Crystal record: Hg7S4Te3 (R3m)

This crystal was derived from Zn7S4Te3 (R3m; itself made from ZnS by substitution) by replacing Zn by Hg.

How was it computed?
The DFT code relaxed the cell in r2SCAN, with the DFT code's soft PAW datasets, plane waves to 500 eV, Gaussian smearing of 0.02 eV. A copy was also relaxed with PBEsol and the machine-learned potential PET-OMat-S.

Computing times, on virtual CPUs of a shared AMD EPYC server
Method | k-points | One run
r2SCAN | 7×7×7 | 2.7 min on 4 CPUs
PBEsol | 7×7×7 | 1.9 min on 2 CPUs
HSE06 | 4×4×4 | 82 s on 8 CPUs
PET-OMat-S | n/a | under 1 s on 1 CPU
One run is the wall time to compute the 14-atom cell from scratch, at fixed geometry with those k-points, plus any analysis of its bands, orbitals and charges, which differs between methods. Semilocal runs correct the energies, forces and stresses of HSE06 for a coarse k-mesh, and a single run's time leaves them out.

The formation energy's elemental references include the S8 molecule.

Where are the atoms?
The crystal is trigonal (R3m). Its primitive cell in fractional coordinates:
a, b, c = 4.384, 4.384, 25.254 Å; α, β, γ = 94.98°, 94.98°, 60°
S 0.9582 0.9582 0.8746
S 0.2477 0.2477 0.7432
S 0.5373 0.5373 0.612
S 0.827 0.827 0.481
Hg 0.9919 0.9919 0.9756
Hg 0.2819 0.2819 0.8456
Hg 0.5716 0.5716 0.7147
Hg 0.8613 0.8613 0.5839
Hg 0.1507 0.1507 0.4522
Hg 0.4307 0.4307 0.2921
Hg 0.7112 0.7112 0.1335
Te 0.1129 0.1129 0.3387
Te 0.3936 0.3936 0.1807
Te 0.6741 0.6741 0.0224

What does the calculation predict?
Property | r2SCAN | PBEsol | PET-OMat-S
Formation energy (eV/atom) | −0.175 | −0.139 | −0.102
Volume per atom (Å³) | 29.87 | 29.05 | 31.06
Bulk modulus (GPa) | n/a | 49 | 40
Shear modulus (GPa) | n/a | 15 | 14
Debye temperature from elasticity (K) | n/a | 150 | 147

It has no band gap in r2SCAN. It has none in HSE06 either.

What is known of its stability?
At 0 K, r2SCAN finds a vibration that is very soft or unstable, though PBEsol finds no imaginary vibration at the zone centre.